Crystal record: Cr6CdGe (Pm-3)

The starting structure is that of V3Ga (Pm-3n), with Ga replaced by equal parts of Cd and Ge and V replaced by Cr in one ordered arrangement.

Method
PBEsol: plane-wave DFT (VASP), gave the structure
MACE-MPA-0: machine-learned potential, relaxed for itself

Computing times, on virtual CPUs of a shared server
Method | k-points | One run
PBEsol (VASP) | 8×8×8 | 2.3 min on 1 CPU
SCAN (VASP) | 8×8×8 | 6.6 min on 1 CPU
MACE-MPA-0 | n/a | under 1 s on 1 CPU
One run is the wall time to compute the 8-atom cell from scratch, at fixed geometry with those k-points, plus any analysis of its bands, orbitals and charges, which differs between methods.

The density of states is a broadened average over interpolated bands, and can be 20% or more from the value at the Fermi level itself. The properties listed below are for a state with no moment on Cr. The k-mesh alone can make changes of about 3% in the density of states, so its trend here is hardly resolved.

Structure
{"space_group": "Pm-3 (No. 200)", "abc_angstrom": [4.631, 4.631, 4.631], "angles": [90, 90, 90], "sites": [["Cr", "6g", 0, 0.2732, 0.5], ["Ge", "1b", 0.5, 0.5, 0.5], ["Cd", "1a", 0, 0, 0]]}

Properties
Property | PBEsol | MACE-MPA-0
Formation energy (eV/atom) | 0.197 | 0.252
Volume per atom (Å³) | 12.41 | 12.88
Bulk modulus (GPa) | 210 | 183
Density of states at E_F (states/eV per atom) | 0.69 | n/a
Shear modulus (GPa) | 104 | 68
Debye temperature from elasticity (K) | 507 | 414
Highest phonon at Γ (cm⁻¹) | 303 | 242

It has no band gap in PBEsol, and the states at the Fermi level are mainly Cr d.

Stability
At 0 K, PBEsol finds no imaginary vibration at the zone centre. In PBEsol it is unstable against its elements.